Relaxed structures: WSi2

In WSi2, one Si atom in 18 was replaced by Cu, Br or Au. All runs used one cell of 27 atoms, in which the atoms and the lattice relaxed.

Cu substituting for Si in WSi2 (P6222), 1 in 18, relaxed in r2SCAN:
27
Lattice="-6.9392 3.9988 -0.0204 -6.9392 -3.9988 -0.0204 4.646 0 6.5172" pbc="T T T"
Cu -6.939 -2.675 -0.02
Si -9.147 -1.365 -0.016
W -11.501 -0.04 -0.027
W -6.939 0.051 -0.02
Si -4.627 1.298 -0.012
Si -6.939 2.797 -0.02
Si -3.519 -0.644 2.133
Si -10.348 0.631 2.137
Si -1.086 0.661 2.083
W -8.077 1.988 2.145
Si -5.811 3.363 2.13
W -5.766 -1.988 2.22
Si -8.097 -0.65 2.156
Si -5.747 0.656 2.158
W -3.458 2 2.159
W -3.467 -1.988 4.257
Si -5.714 -0.644 4.343
Si -1.136 -0.65 4.32
Si 1.116 0.631 4.34
Si -3.485 0.656 4.318
W -5.774 2 4.317
W -1.155 1.988 4.331
Si -3.421 3.363 4.346
Si -8.146 0.661 4.393
Si -0.086 -1.365 6.493
W 2.269 -0.04 6.504
Si -4.605 1.298 6.489

Cu substituting for Si in WSi2 (P6222), 1 in 18, relaxed in PBEsol:
27
Lattice="-6.9294 3.9946 -0.0204 -6.9294 -3.9946 -0.0204 4.6395 0 6.5118" pbc="T T T"
Cu -6.929 -2.672 -0.02
Si -9.132 -1.366 -0.016
W -11.487 -0.039 -0.027
W -6.929 0.051 -0.02
Si -4.622 1.298 -0.012
Si -6.929 2.793 -0.02
Si -3.51 -0.645 2.131
Si -10.337 0.632 2.134
Si -1.084 0.663 2.079
W -8.066 1.985 2.144
Si -5.799 3.357 2.131
W -5.758 -1.987 2.216
Si -8.084 -0.647 2.157
Si -5.741 0.655 2.157
W -3.453 1.998 2.156
W -3.462 -1.987 4.255
Si -5.709 -0.645 4.34
Si -1.135 -0.647 4.315
Si 1.117 0.632 4.337
Si -3.478 0.655 4.314
W -5.766 1.998 4.315
W -1.154 1.985 4.327
Si -3.42 3.357 4.34
Si -8.135 0.663 4.392
Si -0.087 -1.366 6.487
W 2.267 -0.039 6.498
Si -4.598 1.298 6.483

Br substituting for Si in WSi2 (P6222), 1 in 18, relaxed in r2SCAN:
27
Lattice="-6.8899 3.9998 -0.0204 -6.8899 -3.9998 -0.0204 4.613 0 6.7374" pbc="T T T"
Br -6.89 -2.823 -0.02
Si -4.567 -1.256 0.025
W -11.459 0.002 0.011
W -6.89 0.042 -0.02
Si -4.575 1.318 -0.008
Si -6.89 2.54 -0.02
Si -8.027 -0.704 2.176
Si -3.464 -0.632 2.233
Si -10.278 0.648 2.224
Si -5.695 0.674 2.223
W -8.027 2.034 2.177
W -3.411 2.015 2.238
Si -5.774 3.356 2.227
W -5.699 -1.96 2.313
Si -1.166 0.627 2.41
Si -8.001 0.627 4.287
W -3.468 -1.96 4.384
Si -1.14 -0.704 4.521
Si -5.703 -0.632 4.464
Si 1.111 0.648 4.472
Si -3.472 0.674 4.473
W -5.756 2.015 4.459
W -1.139 2.034 4.52
Si -3.393 3.356 4.469
Si -4.599 -1.256 6.672
W 2.292 0.002 6.686
Si -4.591 1.318 6.705

Br substituting for Si in WSi2 (P6222), 1 in 18, relaxed in PBEsol:
27
Lattice="-6.887 3.989 -0.0134 -6.887 -3.989 -0.0134 4.6043 0 6.7146" pbc="T T T"
Br -6.887 -2.76 -0.013
Si -4.561 -1.264 0.025
W -11.456 0.005 0.005
W -6.887 0.019 -0.013
Si -4.578 1.311 -0.006
Si -6.887 2.56 -0.013
Si -8.032 -0.699 2.189
Si -3.466 -0.633 2.23
Si -10.277 0.646 2.225
Si -5.697 0.671 2.223
W -8.016 2.016 2.181
W -3.421 2.01 2.234
Si -5.769 3.347 2.221
W -5.706 -1.962 2.311
Si -1.164 0.626 2.38
Si -8.005 0.626 4.307
W -3.464 -1.962 4.377
Si -1.138 -0.699 4.499
Si -5.703 -0.633 4.458
Si 1.107 0.646 4.463
Si -3.472 0.671 4.464
W -5.748 2.01 4.454
W -1.153 2.016 4.507
Si -3.401 3.347 4.467
Si -4.609 -1.264 6.662
W 2.286 0.005 6.682
Si -4.592 1.311 6.694

Au substituting for Si in WSi2 (P6222), 1 in 18, relaxed in r2SCAN:
27
Lattice="-6.9827 4.0238 -0.0345 -6.9827 -4.0238 -0.0345 4.6885 0 6.5694" pbc="T T T"
Au -6.983 -2.701 -0.034
Si -4.725 -1.345 -0.017
W -11.54 -0.061 -0.048
W -6.983 0.101 -0.034
Si -9.314 1.319 -0.046
Si -4.651 1.319 -0.023
Si -6.983 2.756 -0.034
Si -8.145 -0.655 2.138
Si -3.543 -0.631 2.141
Si -10.406 0.624 2.129
W -8.124 2.006 2.149
Si -5.838 3.375 2.136
Si -1.129 0.635 2.162
Si -5.777 0.668 2.162
W -3.469 2.012 2.164
W -5.777 -1.989 2.273
W -3.5 -1.989 4.228
Si -8.148 0.635 4.338
Si -3.5 0.668 4.339
W -5.808 2.012 4.336
Si -1.131 -0.655 4.363
Si -5.734 -0.631 4.359
Si 1.129 0.624 4.372
W -1.153 2.006 4.352
Si -3.439 3.375 4.365
Si -4.551 -1.345 6.518
W 2.263 -0.061 6.549

Au substituting for Si in WSi2 (P6222), 1 in 18, relaxed in PBEsol:
27
Lattice="-6.9715 4.0185 -0.0341 -6.9715 -4.0185 -0.0341 4.6807 0 6.5634" pbc="T T T"
Au -6.972 -2.695 -0.034
Si -4.72 -1.346 -0.017
W -11.523 -0.06 -0.047
W -6.972 0.101 -0.034
Si -9.299 1.318 -0.046
Si -4.644 1.318 -0.023
Si -6.972 2.754 -0.034
Si -8.131 -0.655 2.137
Si -3.533 -0.633 2.138
Si -10.392 0.626 2.126
W -8.111 2.003 2.148
Si -5.826 3.369 2.137
Si -1.127 0.636 2.158
Si -5.77 0.667 2.16
W -3.464 2.01 2.161
W -5.768 -1.988 2.269
W -3.495 -1.988 4.226
Si -8.135 0.636 4.337
Si -3.493 0.667 4.335
W -5.798 2.01 4.334
W -1.151 2.003 4.348
Si -1.131 -0.655 4.358
Si -5.729 -0.633 4.357
Si 1.13 0.626 4.37
Si -3.436 3.369 4.359
Si -4.542 -1.346 6.512
W 2.261 -0.06 6.542
